Relaxed structures from a DFT study of Re on Zn's site in ZnO (P63mc)

They can include metastable forms and reference structures, such as a clean host or a free molecule. Learned potentials proposed many of the starting structures, and made any amorphous part.

A periodic cell (O36ReZn35, charge +3, atomic moments summing to 1.9 μB), relaxed in r2SCAN:
72
Lattice="9.7064 0 0 4.8532 8.406 0 0 0 10.4233" pbc="T T T"
Zn 3.366 1.932 0.06
Zn 6.355 1.927 0.065
Zn 11.448 4.75 0.06
Zn 7.988 4.753 0.059
Zn 6.496 7.338 0.059
Zn 12.935 7.34 0.064
O 9.711 1.867 1.72
O 4.856 4.67 1.943
O 3.248 1.876 1.991
O 6.466 1.876 1.996
O 8.08 4.67 1.99
O 11.34 4.67 1.991
O 6.47 7.46 1.99
O 9.709 7.47 1.959
O 12.95 7.461 1.996
Zn 1.661 0.91 2.555
Zn 4.854 0.91 2.632
Zn 8.052 0.911 2.562
Zn 3.261 3.746 2.631
Zn 6.448 3.748 2.63
Zn 9.71 3.78 2.554
Zn 4.856 6.509 2.631
Zn 8.107 6.545 2.632
Zn 11.309 6.545 2.631
O 1.627 0.933 4.556
O 4.86 0.93 4.59
O 8.102 0.94 4.562
O 3.245 3.74 4.589
O 6.473 3.741 4.588
O 9.712 3.743 4.556
O 4.859 6.535 4.588
O 8.101 6.544 4.591
O 11.325 6.545 4.59
Zn 9.722 1.875 4.871
Zn 3.266 1.884 5.19
Zn 6.457 1.884 5.188
Zn 4.86 4.672 5.221
Zn 8.072 4.685 5.189
Zn 11.354 4.687 5.189
Zn 6.477 7.447 5.189
Zn 12.949 7.449 5.188
Zn 9.715 7.476 5.216
O 3.232 1.873 7.179
O 6.479 1.875 7.179
O 4.856 4.668 7.196
O 8.087 4.66 7.181
O 11.33 4.661 7.178
O 6.465 7.467 7.18
O 9.711 7.473 7.19
O 12.955 7.468 7.178
Zn 1.7 0.881 7.714
Zn 8.012 0.884 7.711
Zn 9.709 3.825 7.714
Zn 4.856 0.93 7.777
Zn 3.248 3.74 7.792
Zn 6.462 3.739 7.798
Zn 4.855 6.522 7.796
Zn 8.098 6.538 7.774
Zn 11.322 6.539 7.777
O 9.709 1.862 8.001
O 4.859 0.93 9.764
O 3.234 3.733 9.776
O 6.495 3.73 9.781
O 8.105 6.544 9.758
O 11.324 6.542 9.764
O 4.861 6.562 9.78
O 1.618 0.947 9.923
O 8.093 0.937 9.925
O 9.72 3.729 9.919
Re 9.707 1.871 10.123
Zn 4.865 4.677 10.404
Zn 9.714 7.475 10.421

A periodic cell (O36ReZn35, charge +1), relaxed in r2SCAN:
72
Lattice="9.7064 0 0 4.8532 8.406 0 0 0 10.4233" pbc="T T T"
Zn 8.019 4.729 0.047
Zn 11.384 4.734 0.045
Zn 12.937 7.434 0.045
Zn 3.305 1.889 0.059
Zn 6.411 1.895 0.056
Zn 6.482 7.407 0.054
O 9.716 1.788 1.735
O 4.85 4.66 1.948
O 3.239 1.853 2.011
O 6.469 1.853 2.008
O 8.104 4.632 1.989
O 11.308 4.638 1.987
O 6.479 7.439 2.005
O 12.933 7.446 1.997
O 9.706 7.457 1.95
Zn 1.604 0.917 2.591
Zn 4.853 0.901 2.626
Zn 8.107 0.922 2.577
Zn 9.709 3.643 2.567
Zn 3.25 3.726 2.618
Zn 6.448 3.725 2.615
Zn 4.848 6.512 2.621
Zn 8.113 6.518 2.615
Zn 11.301 6.522 2.614
O 1.587 0.946 4.586
O 4.857 0.927 4.593
O 8.125 0.951 4.574
O 3.246 3.733 4.581
O 6.456 3.735 4.578
O 9.708 3.692 4.559
O 4.853 6.526 4.588
O 8.097 6.544 4.579
O 11.32 6.545 4.577
Zn 8.08 4.669 5.146
Zn 3.238 1.867 5.186
Zn 6.479 1.87 5.183
Zn 4.852 4.668 5.234
Zn 11.334 4.673 5.153
Zn 6.47 7.464 5.186
Zn 9.708 7.472 5.216
Zn 12.947 7.471 5.184
Zn 9.708 1.865 5.285
O 8.046 4.699 7.13
O 11.363 4.702 7.137
O 3.238 1.877 7.175
O 6.469 1.88 7.17
O 4.85 4.674 7.21
O 6.46 7.476 7.174
O 9.707 7.477 7.192
O 12.954 7.479 7.17
O 9.71 1.921 7.425
Zn 9.704 3.886 7.655
Zn 1.674 0.905 7.762
Zn 4.855 0.942 7.79
Zn 8.032 0.91 7.764
Zn 3.233 3.737 7.804
Zn 6.468 3.738 7.803
Zn 4.851 6.541 7.812
Zn 8.082 6.55 7.782
Zn 11.334 6.555 7.784
O 9.697 3.816 9.713
O 1.674 0.911 9.827
O 4.857 0.941 9.775
O 8.039 0.932 9.818
O 3.211 3.728 9.79
O 6.48 3.735 9.789
O 8.089 6.543 9.767
O 4.851 6.558 9.797
O 11.331 6.55 9.772
Re 9.722 1.922 10.051
Zn 4.845 4.674 10.403
Zn 9.707 7.48 10.406

A periodic cell (O36ReZn35, charge +1, atomic moments summing to 1.8 μB), relaxed in r2SCAN:
72
Lattice="9.7064 0 0 4.8532 8.406 0 0 0 10.4233" pbc="T T T"
Zn 3.352 1.922 0.065
Zn 6.359 1.925 0.066
Zn 8.006 4.746 0.052
Zn 11.419 4.737 0.057
Zn 12.932 7.349 0.063
Zn 6.499 7.352 0.056
O 9.717 1.857 1.726
O 4.856 4.669 1.946
O 3.248 1.872 2.001
O 6.474 1.871 2.001
O 8.09 4.662 1.987
O 11.334 4.665 1.991
O 6.476 7.456 1.992
O 9.712 7.469 1.958
O 12.949 7.462 1.997
Zn 1.645 0.914 2.57
Zn 4.858 0.911 2.63
Zn 8.075 0.919 2.577
Zn 3.259 3.743 2.629
Zn 6.453 3.745 2.626
Zn 9.711 3.748 2.563
Zn 4.858 6.513 2.628
Zn 8.111 6.538 2.625
Zn 11.31 6.54 2.627
O 1.626 0.932 4.567
O 4.861 0.928 4.59
O 8.107 0.941 4.574
O 3.248 3.739 4.587
O 6.47 3.742 4.584
O 9.716 3.731 4.557
O 4.856 6.531 4.587
O 8.1 6.54 4.584
O 11.324 6.543 4.585
Zn 9.726 1.871 5.001
Zn 3.263 1.881 5.19
Zn 6.462 1.884 5.185
Zn 4.86 4.671 5.225
Zn 8.08 4.678 5.183
Zn 11.352 4.683 5.188
Zn 6.476 7.448 5.189
Zn 9.713 7.474 5.214
Zn 12.948 7.452 5.189
O 3.239 1.882 7.179
O 6.471 1.886 7.175
O 4.856 4.674 7.199
O 8.077 4.676 7.167
O 11.341 4.676 7.172
O 6.464 7.47 7.178
O 9.712 7.479 7.187
O 12.953 7.473 7.179
Zn 1.699 0.891 7.708
Zn 8.017 0.9 7.689
Zn 9.707 3.842 7.707
Zn 4.856 0.934 7.781
Zn 3.245 3.746 7.801
Zn 6.466 3.748 7.801
Zn 4.854 6.531 7.802
Zn 8.096 6.544 7.775
Zn 11.322 6.544 7.781
O 9.712 1.873 7.971
O 4.857 0.932 9.766
O 3.227 3.732 9.783
O 6.493 3.733 9.783
O 8.107 6.544 9.756
O 11.32 6.54 9.766
O 4.86 6.563 9.784
O 1.64 0.938 9.903
O 8.071 0.933 9.904
O 9.712 3.729 9.874
Re 9.699 1.837 10.103
Zn 4.862 4.677 10.405
Zn 9.711 7.476 10.421

A periodic cell (O36ReZn35, charge -1), relaxed in r2SCAN:
72
Lattice="9.7064 0 0 4.8532 8.406 0 0 0 10.4233" pbc="T T T"
Zn 4.862 4.669 0.011
Zn 8.08 4.654 0.044
Zn 6.446 7.481 0.044
Zn 9.691 7.456 0.027
Zn 3.193 1.89 0.051
Zn 6.321 1.901 0.063
Zn 11.326 4.62 0.053
Zn 12.909 7.316 0.069
O 9.929 2.005 1.86
O 3.32 1.897 2.011
O 6.473 1.889 2.015
O 4.895 4.686 1.984
O 8.113 4.703 2.01
O 11.4 4.728 2.015
O 12.969 7.446 2.02
O 6.511 7.481 2.009
O 9.721 7.477 2.003
Zn 8.219 0.997 2.384
Zn 1.692 0.951 2.59
Zn 3.281 3.756 2.642
Zn 6.502 3.759 2.63
Zn 9.759 3.804 2.589
Zn 4.899 6.54 2.631
Zn 4.888 0.922 2.66
Zn 8.112 6.553 2.671
Zn 11.333 6.571 2.667
O 8.14 0.962 4.435
O 1.662 0.941 4.568
O 4.868 0.934 4.627
O 3.266 3.752 4.621
O 6.504 3.77 4.604
O 9.735 3.77 4.568
O 4.902 6.546 4.604
O 11.332 6.548 4.633
O 8.113 6.551 4.644
Zn 6.521 1.876 5.122
Zn 9.741 1.887 5.129
Zn 12.975 7.508 5.122
Zn 3.258 1.885 5.25
Zn 4.884 4.686 5.249
Zn 8.129 4.679 5.255
Zn 11.35 4.678 5.252
Zn 6.499 7.501 5.254
Zn 9.73 7.485 5.269
O 6.446 1.878 7.114
O 9.711 1.87 7.118
O 12.942 7.443 7.113
O 3.22 1.868 7.226
O 11.316 4.649 7.228
O 4.868 4.675 7.22
O 8.122 4.661 7.238
O 6.482 7.504 7.237
O 9.716 7.472 7.242
Zn 8.067 0.921 7.604
Zn 4.854 0.947 7.825
Zn 3.246 3.74 7.84
Zn 6.488 3.721 7.816
Zn 8.09 6.537 7.848
Zn 11.343 6.525 7.826
Zn 4.852 6.554 7.814
Zn 1.594 0.965 7.877
Zn 9.718 3.696 7.886
O 7.788 0.749 9.603
O 4.778 0.921 9.807
O 3.245 3.737 9.812
O 6.472 3.726 9.794
O 4.853 6.531 9.791
O 8.06 6.526 9.829
O 11.284 6.477 9.806
O 1.525 0.994 9.889
O 9.713 3.635 9.903
Re 9.289 1.625 10.295

A periodic cell (O36ReZn35, charge -1, atomic moments summing to 1.8 μB), relaxed in r2SCAN:
72
Lattice="9.7064 0 0 4.8532 8.406 0 0 0 10.4233" pbc="T T T"
Re 9.532 1.438 0.021
Zn 3.261 1.921 0.023
Zn 6.324 1.962 0.029
Zn 4.831 4.667 0.011
Zn 8.09 4.668 0.003
Zn 6.453 7.384 0.042
Zn 9.733 7.467 0.012
Zn 13.035 7.478 0.103
O 9.786 1.912 1.938
O 6.511 1.846 1.974
O 3.243 1.853 1.982
O 4.867 4.629 1.981
O 8.088 4.669 1.978
O 11.348 4.67 1.972
O 6.49 7.439 2.007
O 9.713 7.464 1.985
O 12.935 7.383 2.079
Zn 4.871 0.917 2.613
Zn 8.109 0.86 2.581
Zn 3.234 3.73 2.623
Zn 6.492 3.724 2.618
Zn 9.722 3.8 2.592
Zn 4.881 6.483 2.635
Zn 8.114 6.52 2.638
Zn 1.684 0.871 2.656
Zn 11.29 6.505 2.657
O 1.631 0.914 4.605
O 4.848 0.914 4.579
O 8.114 0.928 4.555
O 3.225 3.734 4.593
O 6.487 3.744 4.583
O 9.714 3.732 4.559
O 4.875 6.523 4.603
O 8.102 6.522 4.609
O 11.307 6.513 4.625
Zn 6.469 1.867 5.142
Zn 3.254 1.874 5.213
Zn 9.728 1.881 5.191
Zn 4.856 4.652 5.209
Zn 8.11 4.655 5.247
Zn 6.487 7.446 5.242
Zn 12.945 7.443 5.173
Zn 11.317 4.652 5.263
Zn 9.71 7.466 5.257
O 6.417 1.893 7.119
O 3.236 1.88 7.195
O 9.72 1.873 7.175
O 4.847 4.666 7.177
O 8.107 4.652 7.22
O 11.306 4.668 7.235
O 6.485 7.468 7.221
O 9.718 7.469 7.229
O 12.94 7.464 7.157
Zn 8.042 0.947 7.566
Zn 1.631 0.935 7.739
Zn 4.844 0.932 7.811
Zn 6.462 3.742 7.803
Zn 3.235 3.75 7.822
Zn 4.845 6.53 7.793
Zn 8.103 6.521 7.836
Zn 9.707 3.717 7.903
Zn 11.341 6.539 7.852
O 7.91 1.11 9.563
O 1.616 0.934 9.806
O 4.815 0.934 9.793
O 3.215 3.748 9.795
O 6.454 3.774 9.778
O 4.86 6.492 9.757
O 8.101 6.549 9.812
O 11.396 6.595 9.833
O 9.702 3.701 9.875
Zn 11.308 4.699 10.422

A periodic cell (O36ReZn35, charge +5), relaxed in r2SCAN:
72
Lattice="9.7064 0 0 4.8532 8.406 0 0 0 10.4233" pbc="T T T"
Zn 12.93 7.3 0.05
Zn 3.401 1.953 0.052
Zn 6.309 1.95 0.051
Zn 7.934 4.786 0.053
Zn 11.477 4.782 0.052
Zn 6.487 7.289 0.058
O 9.671 1.859 1.546
O 4.844 4.671 1.921
O 3.234 1.883 1.971
O 6.46 1.882 1.972
O 8.066 4.668 1.971
O 11.329 4.668 1.97
O 6.454 7.462 1.976
O 9.699 7.473 1.957
O 12.945 7.463 1.971
Zn 4.848 0.913 2.626
Zn 3.26 3.756 2.627
Zn 6.422 3.755 2.629
Zn 4.841 6.495 2.632
Zn 8.101 6.548 2.629
Zn 11.3 6.551 2.624
Zn 1.841 0.804 2.679
Zn 7.883 0.819 2.657
Zn 9.697 3.998 2.678
O 1.627 0.935 4.608
O 4.853 0.934 4.574
O 8.087 0.94 4.593
O 3.237 3.744 4.573
O 6.467 3.742 4.575
O 9.704 3.755 4.609
O 4.851 6.539 4.577
O 8.092 6.547 4.576
O 11.32 6.548 4.572
Zn 9.711 1.878 4.81
Zn 3.289 1.909 5.201
Zn 6.426 1.903 5.198
Zn 4.853 4.674 5.208
Zn 8.034 4.705 5.202
Zn 11.38 4.706 5.199
Zn 6.467 7.418 5.199
Zn 12.943 7.425 5.196
Zn 9.709 7.478 5.204
O 3.219 1.884 7.186
O 6.467 1.88 7.186
O 4.846 4.671 7.178
O 8.075 4.653 7.191
O 11.328 4.654 7.185
O 6.448 7.471 7.188
O 9.699 7.47 7.17
O 12.948 7.471 7.185
Zn 1.667 0.903 7.567
Zn 8.017 0.898 7.583
Zn 9.704 3.797 7.563
Zn 4.839 0.915 7.765
Zn 3.252 3.749 7.788
Zn 6.437 3.745 7.785
Zn 4.842 6.512 7.786
Zn 8.095 6.544 7.766
Zn 11.301 6.541 7.764
O 9.7 1.865 8.072
O 8.103 6.553 9.75
O 4.851 0.924 9.751
O 3.219 3.733 9.77
O 6.493 3.73 9.767
O 4.856 6.565 9.768
O 11.312 6.551 9.751
O 8.15 0.98 9.95
O 1.534 0.999 9.971
O 9.718 3.631 9.967
Re 9.693 1.862 10.175
Zn 4.857 4.676 10.388
Zn 9.708 7.478 10.421

A periodic cell (O36ReZn35, charge +2, atomic moments summing to 1.2 μB), relaxed in r2SCAN:
72
Lattice="9.7064 0 0 4.8532 8.406 0 0 0 10.4233" pbc="T T T"
Zn 8.004 4.746 0.048
Zn 3.353 1.928 0.057
Zn 6.352 1.929 0.059
Zn 11.424 4.737 0.05
Zn 12.928 7.341 0.055
Zn 6.494 7.353 0.052
O 9.708 1.858 1.736
O 4.851 4.669 1.936
O 9.705 7.466 1.948
O 3.247 1.874 1.993
O 6.458 1.872 1.994
O 8.079 4.665 1.983
O 11.332 4.662 1.984
O 6.47 7.453 1.987
O 12.939 7.454 1.989
Zn 1.649 0.912 2.549
Zn 9.703 3.757 2.546
Zn 4.848 0.905 2.625
Zn 8.053 0.912 2.552
Zn 3.257 3.743 2.624
Zn 6.444 3.744 2.62
Zn 4.85 6.511 2.622
Zn 8.106 6.539 2.623
Zn 11.299 6.535 2.621
O 9.709 3.738 4.545
O 1.627 0.93 4.553
O 4.856 0.926 4.583
O 8.096 0.936 4.556
O 3.243 3.739 4.582
O 6.468 3.74 4.577
O 4.855 6.534 4.58
O 8.096 6.541 4.58
O 11.319 6.541 4.578
Zn 9.719 1.87 4.893
Zn 3.262 1.881 5.184
Zn 6.454 1.882 5.177
Zn 4.856 4.671 5.213
Zn 8.072 4.681 5.178
Zn 11.349 4.683 5.183
Zn 6.474 7.447 5.184
Zn 12.943 7.447 5.179
Zn 9.71 7.473 5.206
O 3.231 1.877 7.172
O 6.469 1.881 7.164
O 4.852 4.673 7.185
O 8.074 4.674 7.161
O 11.332 4.67 7.164
O 6.461 7.472 7.173
O 9.707 7.476 7.178
O 12.948 7.472 7.168
Zn 1.695 0.889 7.712
Zn 8.013 0.897 7.681
Zn 9.7 3.838 7.706
Zn 4.852 0.931 7.771
Zn 3.242 3.744 7.785
Zn 6.461 3.744 7.786
Zn 4.849 6.529 7.786
Zn 8.093 6.543 7.769
Zn 11.317 6.541 7.77
O 9.706 1.868 7.956
O 4.853 0.933 9.756
O 3.23 3.735 9.768
O 6.492 3.736 9.77
O 8.102 6.545 9.751
O 11.317 6.537 9.756
O 4.858 6.564 9.77
O 1.635 0.948 9.907
O 8.053 0.925 9.896
O 9.715 3.735 9.865
Re 9.681 1.839 10.099
Zn 4.862 4.679 10.394
Zn 9.71 7.478 10.411

A periodic cell (O36ReZn35, charge +4, atomic moments summing to 1 μB), relaxed in r2SCAN:
72
Lattice="9.7064 0 0 4.8532 8.406 0 0 0 10.4233" pbc="T T T"
Zn 9.721 7.48 0
Zn 3.373 1.952 0.06
Zn 6.296 1.963 0.071
Zn 11.458 4.744 0.059
Zn 7.995 4.767 0.055
Zn 6.515 7.332 0.055
Zn 12.933 7.272 0.069
O 9.725 1.875 1.648
O 4.859 4.673 1.935
O 3.242 1.883 1.987
O 6.469 1.884 1.994
O 8.086 4.673 1.979
O 11.341 4.665 1.986
O 6.476 7.465 1.978
O 9.716 7.475 1.958
O 12.957 7.462 1.992
Zn 1.709 0.88 2.589
Zn 4.845 0.912 2.632
Zn 7.966 0.862 2.626
Zn 3.27 3.754 2.635
Zn 6.45 3.764 2.632
Zn 9.708 3.835 2.587
Zn 4.87 6.505 2.633
Zn 8.115 6.549 2.631
Zn 11.305 6.538 2.63
O 1.625 0.932 4.566
O 4.859 0.933 4.585
O 8.099 0.939 4.596
O 3.246 3.741 4.588
O 6.478 3.746 4.584
O 9.71 3.743 4.565
O 4.865 6.538 4.585
O 8.105 6.547 4.585
O 11.326 6.542 4.584
Zn 9.726 1.879 4.856
Zn 3.269 1.888 5.191
Zn 6.435 1.901 5.191
Zn 4.862 4.674 5.219
Zn 8.069 4.695 5.195
Zn 11.359 4.688 5.192
Zn 6.482 7.439 5.193
Zn 12.951 7.423 5.19
Zn 9.719 7.479 5.211
O 3.222 1.877 7.183
O 6.475 1.884 7.187
O 4.858 4.668 7.192
O 8.093 4.655 7.185
O 11.328 4.651 7.182
O 6.467 7.469 7.184
O 9.715 7.476 7.182
O 12.96 7.459 7.186
Zn 8.02 0.888 7.575
Zn 1.688 0.888 7.662
Zn 9.711 3.804 7.671
Zn 4.847 0.926 7.773
Zn 3.254 3.744 7.791
Zn 6.462 3.751 7.795
Zn 4.865 6.516 7.794
Zn 8.107 6.539 7.767
Zn 11.313 6.534 7.773
O 9.686 1.843 8.054
O 4.847 0.932 9.76
O 3.246 3.744 9.773
O 6.512 3.738 9.778
O 8.117 6.548 9.751
O 11.318 6.531 9.759
O 4.876 6.577 9.778
O 1.579 1.008 9.942
O 9.746 3.655 9.931
O 8.106 0.952 10.015
Re 9.654 1.826 10.159
Zn 4.879 4.687 10.4

A periodic cell (O36ReZn35, charge +2, atomic moments summing to 1 μB), relaxed in r2SCAN:
72
Lattice="9.7064 0 0 4.8532 8.406 0 0 0 10.4233" pbc="T T T"
Zn 7.98 4.809 0.02
Zn 11.455 4.803 0.038
Zn 12.994 7.438 0.027
Zn 9.708 7.518 0.034
Re 9.704 2.121 0.098
O 3.177 1.887 1.953
O 6.45 1.883 1.957
O 9.627 1.948 1.982
O 4.84 4.675 1.963
O 8.062 4.713 1.971
O 11.308 4.698 1.985
O 6.42 7.526 1.958
O 9.682 7.506 1.996
O 12.936 7.501 1.984
Zn 4.811 0.975 2.613
Zn 6.448 3.745 2.621
Zn 3.228 3.752 2.62
Zn 4.83 6.529 2.617
Zn 8.047 6.598 2.615
Zn 11.304 6.584 2.626
Zn 1.645 0.927 2.68
Zn 7.957 0.902 2.693
Zn 9.676 3.923 2.714
O 1.578 0.981 4.615
O 4.832 0.98 4.582
O 8.076 0.967 4.624
O 6.465 3.75 4.587
O 3.217 3.758 4.582
O 9.688 3.797 4.641
O 4.834 6.555 4.58
O 8.064 6.585 4.577
O 11.314 6.586 4.588
Zn 3.226 1.905 5.234
Zn 9.676 1.923 5.236
Zn 4.842 4.686 5.204
Zn 8.036 4.735 5.228
Zn 11.347 4.731 5.221
Zn 6.439 7.492 5.205
Zn 9.689 7.516 5.204
Zn 12.941 7.487 5.237
Zn 6.441 1.896 5.252
O 3.209 1.881 7.215
O 6.473 1.877 7.234
O 9.679 1.941 7.236
O 4.843 4.673 7.18
O 8.052 4.727 7.211
O 11.333 4.721 7.204
O 6.438 7.489 7.183
O 9.696 7.503 7.182
O 12.945 7.497 7.214
Zn 1.586 0.939 7.727
Zn 9.69 3.834 7.675
Zn 8.088 0.943 7.786
Zn 4.835 0.952 7.815
Zn 3.23 3.756 7.807
Zn 6.451 3.755 7.812
Zn 4.838 6.528 7.813
Zn 8.073 6.601 7.803
Zn 11.31 6.59 7.815
O 1.452 0.997 9.764
O 4.846 0.969 9.8
O 3.223 3.734 9.789
O 6.506 3.727 9.793
O 9.742 3.855 9.804
O 4.864 6.502 9.791
O 8.077 6.628 9.789
O 11.337 6.619 9.803
O 8.246 0.946 9.854
Zn 3.224 1.877 10.413
Zn 6.47 1.872 10.418
Zn 4.864 4.634 10.416
Zn 6.431 7.476 10.418

A periodic cell (O36ReZn35, charge +1), relaxed in r2SCAN:
72
Lattice="9.7064 0 0 4.8532 8.406 0 0 0 10.4233" pbc="T T T"
Re 10.099 1.809 0.016
Zn 6.518 1.935 0.039
Zn 9.778 7.471 0.002
Zn 12.985 7.528 0
Zn 3.458 1.942 0.051
O 9.638 1.746 1.927
O 8.13 4.619 1.945
O 6.504 7.462 1.94
O 3.265 1.878 1.997
O 6.439 1.885 1.999
O 11.326 4.648 1.964
O 4.875 4.691 1.964
O 12.941 7.435 1.964
O 9.725 7.459 1.971
Zn 1.692 0.9 2.626
Zn 4.867 0.905 2.634
Zn 7.983 0.866 2.614
Zn 6.473 3.743 2.621
Zn 9.739 3.707 2.607
Zn 3.262 3.762 2.611
Zn 8.126 6.497 2.584
Zn 11.334 6.513 2.615
Zn 4.862 6.552 2.615
O 1.651 0.921 4.579
O 4.893 0.934 4.6
O 8.093 0.928 4.571
O 3.261 3.748 4.578
O 6.495 3.739 4.588
O 9.739 3.701 4.562
O 8.137 6.523 4.554
O 11.364 6.541 4.588
O 4.875 6.559 4.585
Zn 9.712 1.831 5.184
Zn 3.281 1.885 5.184
Zn 6.502 1.88 5.248
Zn 4.881 4.686 5.196
Zn 8.119 4.661 5.188
Zn 11.352 4.677 5.194
Zn 6.522 7.437 5.188
Zn 9.745 7.472 5.205
Zn 12.968 7.486 5.251
O 9.77 1.834 7.17
O 3.314 1.873 7.166
O 6.547 1.871 7.226
O 4.879 4.684 7.171
O 8.116 4.658 7.163
O 11.354 4.671 7.177
O 6.526 7.437 7.173
O 9.754 7.472 7.183
O 12.974 7.521 7.237
Zn 1.71 0.905 7.628
Zn 9.732 3.721 7.694
Zn 4.922 0.928 7.808
Zn 3.272 3.737 7.783
Zn 6.484 3.748 7.803
Zn 4.878 6.542 7.789
Zn 8.154 6.519 7.782
Zn 11.365 6.536 7.816
Zn 8.154 0.971 7.897
O 1.841 0.891 9.722
O 9.744 3.618 9.713
O 4.96 0.929 9.791
O 3.274 3.748 9.767
O 6.473 3.777 9.781
O 8.19 6.482 9.769
O 11.392 6.532 9.797
O 4.886 6.589 9.77
O 8.207 1.083 9.937
Zn 8.11 4.623 10.405
Zn 4.866 4.723 10.415
Zn 11.373 4.67 10.421
Zn 6.563 7.311 10.414

A periodic cell (O36ReZn35, charge +1), relaxed in r2SCAN:
72
Lattice="9.7064 0 0 4.8532 8.406 0 0 0 10.4233" pbc="T T T"
Zn 3.293 1.928 0.036
Zn 9.728 7.456 0.019
Zn 6.382 1.895 0.052
Zn 11.426 4.648 0.05
Zn 12.936 7.31 0.053
O 9.563 1.857 1.881
O 3.178 1.862 1.988
O 6.423 1.861 2.01
O 11.326 4.637 2.007
O 4.875 4.667 1.962
O 8.096 4.669 1.956
O 12.933 7.434 2.01
O 6.47 7.491 1.954
O 9.697 7.46 1.984
Zn 1.559 0.931 2.61
Zn 4.802 0.913 2.619
Zn 3.266 3.737 2.618
Zn 6.484 3.737 2.622
Zn 9.691 3.739 2.613
Zn 4.87 6.523 2.617
Zn 8.078 6.531 2.613
Zn 11.295 6.51 2.625
Zn 7.981 0.87 2.672
O 1.583 0.945 4.58
O 4.843 0.916 4.584
O 8.07 0.916 4.629
O 3.255 3.738 4.58
O 6.487 3.74 4.593
O 9.7 3.699 4.58
O 4.864 6.534 4.583
O 8.093 6.527 4.583
O 11.313 6.514 4.592
Zn 3.238 1.874 5.182
Zn 6.437 1.879 5.205
Zn 11.329 4.641 5.196
Zn 4.866 4.67 5.22
Zn 8.101 4.669 5.232
Zn 12.938 7.427 5.202
Zn 6.481 7.465 5.195
Zn 9.709 7.462 5.223
Zn 9.678 1.858 5.254
O 3.271 1.873 7.155
O 6.46 1.856 7.196
O 8.132 4.644 7.215
O 11.35 4.628 7.175
O 4.89 4.66 7.196
O 6.502 7.444 7.177
O 12.949 7.418 7.194
O 9.73 7.457 7.202
O 9.687 1.817 7.277
Zn 1.681 0.908 7.688
Zn 8.028 0.866 7.714
Zn 4.846 0.913 7.82
Zn 3.271 3.725 7.817
Zn 6.498 3.721 7.815
Zn 9.746 3.722 7.808
Zn 4.882 6.522 7.811
Zn 8.119 6.519 7.811
Zn 11.326 6.484 7.814
O 1.669 1.026 9.7
O 4.835 0.917 9.804
O 9.855 3.634 9.829
O 6.55 3.714 9.796
O 3.326 3.761 9.794
O 8.117 6.514 9.793
O 11.315 6.483 9.797
O 4.902 6.563 9.793
O 7.985 0.825 9.851
Re 9.627 1.69 10.302
Zn 4.948 4.687 10.412
Zn 8.157 4.65 10.421
Zn 6.526 7.46 10.419
